Relaxed structures: CaAl2Si2

In CaAl2Si2, every Al atom was replaced by Zn, Ga or Ge. Each began in the structure of CaAl2Si2, and the atoms and the lattice relaxed within its symmetry.

CaAl2Si2 (P63/mmc), relaxed in LDA (GPAW):
{"group": "P6_3/mmc", "cell": {"a": 4.117, "c": 13.707}, "sites": [["Al", "4f", "1/3", "2/3", 0.0679], ["Ca", "2b", 0, 0, 0.25], ["Si", "4f", "1/3", "2/3", 0.6192]]}

CaZn2Si2 (P63/mmc), unstable to distortion according to a learned potential, relaxed in LDA (GPAW):
{"group": "P6_3/mmc", "cell": {"a": 4.103, "c": 12.957}, "sites": [["Ca", "2b", 0, 0, 0.25], ["Si", "4f", "1/3", "2/3", 0.6122], ["Zn", "4f", "1/3", "2/3", 0.0823]]}

CaGa2Si2 (P63/mmc), relaxed in LDA (GPAW):
{"group": "P6_3/mmc", "cell": {"a": 4.243, "c": 12.806}, "sites": [["Ca", "2b", 0, 0, 0.25], ["Ga", "4f", "1/3", "2/3", 0.0827], ["Si", "4f", "1/3", "2/3", 0.6149]]}

CaGe2Si2 (P63/mmc), relaxed in LDA (GPAW):
{"group": "P6_3/mmc", "cell": {"a": 4.406, "c": 11.547}, "sites": [["Ca", "2b", 0, 0, 0.25], ["Ge", "4f", "1/3", "2/3", 0.1001], ["Si", "4f", "1/3", "2/3", 0.611]]}

CaGa2Si2 (P63/mmc), held on the lattice of CaAl2Si2, relaxed in PBEsol (our DFT code):
{"group": "P6_3/mmc", "cell": {"a": 4.146, "c": 13.853}, "sites": [["Ca", "2b", 0, 0, 0.25], ["Ga", "4f", "1/3", "2/3", 0.0741], ["Si", "4f", "1/3", "2/3", 0.6155]]}

CaGa2Si2 (P63/mmc), held on the lattice of CaAl2Si2, relaxed in LDA (GPAW):
{"group": "P6_3/mmc", "cell": {"a": 4.117, "c": 13.707}, "sites": [["Ca", "2b", 0, 0, 0.25], ["Ga", "4f", "1/3", "2/3", 0.0737], ["Si", "4f", "1/3", "2/3", 0.6171]]}
